Computed properties of Cd5OSe4 (I4/mmm)

Cd5OSe4 was built from Pb5OS4 (I4/mmm; itself made from PbS by substitution) by replacing Pb by Ca, then replacing S by Se, then replacing Ca by Sn, then replacing Sn by Cd.

VASP relaxed the cell in PBEsol, with PBE PAW potentials (O, Se, Cd), a 520 eV cutoff, Gaussian smearing of 0.1 eV. A copy was also relaxed with the machine-learned potential MACE-MPA-0.

Computing times, on virtual CPUs of a shared server
Method | k-points | One run
PBEsol (VASP) | 8×8×8 | 4.5 min on 2 CPUs
MACE-MPA-0 | n/a | under 1 s on 1 CPU
One run is the wall time to compute the 10-atom cell from scratch, at fixed geometry with those k-points, plus any analysis of its bands, orbitals and charges, which differs between methods.

A machine-learned potential finds that this structure, once disturbed, distorts and gains at least 111 meV per atom. The density of states is a broadened average over interpolated bands, and can be 20% or more from the value at the Fermi level itself.

data_Cd5OSe4
_symmetry_space_group_name_H-M 'I4/mmm'
_symmetry_Int_Tables_number 139
_cell_length_a 3.906
_cell_length_b 3.906
_cell_length_c 27.332
_cell_angle_alpha 90
_cell_angle_beta 90
_cell_angle_gamma 90
loop_
_atom_site_label
_atom_site_fract_x
_atom_site_fract_y
_atom_site_fract_z
O1 0 0 0.5
Se1 0 0 0.0951
Se2 0 0 0.3052
Cd1 0 0 0.4188
Cd2 0 0 0
Cd3 0 0 0.203

Property | PBEsol | MACE-MPA-0
Formation energy (eV/atom) | −0.509 | −0.549
Volume per atom (Å³) | 20.85 | 21.98
Bulk modulus (GPa) | n/a | 55
Density of states at E_F (states/eV per atom) | 0.10 | n/a

It has no band gap in PBEsol, and the states at the Fermi level are mainly Se p.

At 0 K, MACE-MPA-0 finds it unstable, with imaginary vibration at the zone centre (down to 147i cm⁻¹).